Computed properties of Ga4Al2P3As3 (P3m1)

This crystal was derived from In4Al2P3As3 (P3m1; itself made from InP by substitution) by replacing In by Ga.

Method
VASP relaxed the cell in PBE, with PBE PAW potentials (Al, P, Ga_d, As), a 450 eV cutoff, Gaussian smearing of 0.02 eV. That geometry also served for the hybrid PBEsol0 (VASP). A copy was also relaxed with the machine-learned potential SevenNet-l3i5.

Computing times, on virtual CPUs of a shared server
Method | k-points | One run
PBE (VASP) | 7×7×1 | not given
r2SCAN+D3(BJ) (GPAW) | 7×7×1 | 3.8 min on 4 CPUs
PBEsol0 (VASP) | 4×4×1 | not given
SevenNet-l3i5 | n/a | under 1 s on 1 CPU
One run is the wall time to compute the 12-atom cell from scratch, at fixed geometry with those k-points, plus any analysis of its bands, orbitals and charges, which differs between methods.

The formation energy's elemental references include orthorhombic P. The hardness isn't simulated, but is estimated as 0.151 times the shear modulus, by Teter's empirical rule. In tests on known covalent crystals, that was typically within 20% of the measured hardness, and at times 50% off. It leaves out the hardening of real samples by alloying, dopants and other defects.

Properties
Property | PBE | PBEsol0 | SevenNet-l3i5
Band gap (eV) | 0.81 | 2.26 | n/a
Formation energy (eV/atom) | −0.420 | n/a | −0.434
Volume per atom (Å³) | 22.23 | n/a | 22.18
Bulk modulus (GPa) | 71 | n/a | 67
Vickers hardness estimate (GPa) | 6.6 | n/a | 5.0

In PBE the gap is direct; the valence edge is mainly As p; the conduction edge is mainly Ga s and P s.

Stability
At 0 K, PBE finds no imaginary vibration at the zone centre.

Structure
The crystal is trigonal (P3m1). Its primitive cell in extended XYZ format, in Å:
12
Lattice="3.9644 0 0 -1.9822 3.4333 0 0 0 19.5962" pbc="T T T"
Al 0 2.289 19.545
Al 1.982 1.144 9.842
P 0 2.289 2.346
P 1.982 1.144 18.788
P 0 2.289 15.61
As 1.982 1.144 5.616
As 1.982 1.144 12.329
As 0 2.289 8.979
Ga 1.982 1.144 3.123
Ga 0 2.289 6.491
Ga 1.982 1.144 16.388
Ga 0 2.289 13.217